Relaxed structures: LiTi3S6

In LiTi3S6, one S atom in 18 (site 2 of 3) was replaced by P, Cl or Se. All runs used one cell of 30 atoms, in which the atoms and the lattice relaxed.

P substituting for S (site 2 of 3) in LiTi3S6 (P-3m1), 1 in 18, relaxed in PBE+D3(BJ) (VASP):
{"group": "P31m", "cell": {"a": 5.817, "c": 17.009}, "sites": [["Li", "3c", 0, 0.3325, 0.499], ["P", "1a", 0, 0, 0.0904], ["S", "1a", 0, 0, 0.4067], ["S", "1a", 0, 0, 0.7623], ["S", "2b", "1/3", "2/3", 0.0859], ["S", "2b", "1/3", "2/3", 0.4073], ["S", "2b", "1/3", "2/3", 0.7622], ["S", "3c", 0, 0.6666, 0.5909], ["S", "3c", 0, 0.6667, 0.9177], ["S", "3c", 0, 0.6715, 0.2356], ["Ti", "3c", 0, 0.3304, 0.0019], ["Ti", "3c", 0, 0.3334, 0.68], ["Ti", "3c", 0, 0.3357, 0.3182]]}

Cl substituting for S (site 2 of 3) in LiTi3S6 (P-3m1), 1 in 18, relaxed in PBE+D3(BJ) (VASP):
{"group": "P31m", "cell": {"a": 5.834, "c": 17.266}, "sites": [["Cl", "1a", 0, 0, 0.0823], ["Li", "3c", 0, 0.3335, 0.5008], ["S", "1a", 0, 0, 0.4105], ["S", "1a", 0, 0, 0.7595], ["S", "2b", "1/3", "2/3", 0.0821], ["S", "2b", "1/3", "2/3", 0.4103], ["S", "2b", "1/3", "2/3", 0.7597], ["S", "3c", 0, 0.6656, 0.2419], ["S", "3c", 0, 0.6667, 0.5912], ["S", "3c", 0, 0.6737, 0.9156], ["Ti", "3c", 0, 0.3328, 0.3229], ["Ti", "3c", 0, 0.3335, 0.6787], ["Ti", "3c", 0, 0.3548, 0.9967]]}

Se substituting for S (site 2 of 3) in LiTi3S6 (P-3m1), 1 in 18, relaxed in PBE+D3(BJ) (VASP):
{"group": "P31m", "cell": {"a": 5.836, "c": 17.234}, "sites": [["Li", "3c", 0, 0.3333, 0.5006], ["S", "1a", 0, 0, 0.4099], ["S", "1a", 0, 0, 0.7598], ["S", "2b", "1/3", "2/3", 0.0807], ["S", "2b", "1/3", "2/3", 0.41], ["S", "2b", "1/3", "2/3", 0.7599], ["S", "3c", 0, 0.6666, 0.2412], ["S", "3c", 0, 0.6667, 0.5912], ["S", "3c", 0, 0.6694, 0.9152], ["Se", "1a", 0, 0, 0.0901], ["Ti", "3c", 0, 0.3334, 0.6788], ["Ti", "3c", 0, 0.3335, 0.3223], ["Ti", "3c", 0, 0.338, 0.997]]}
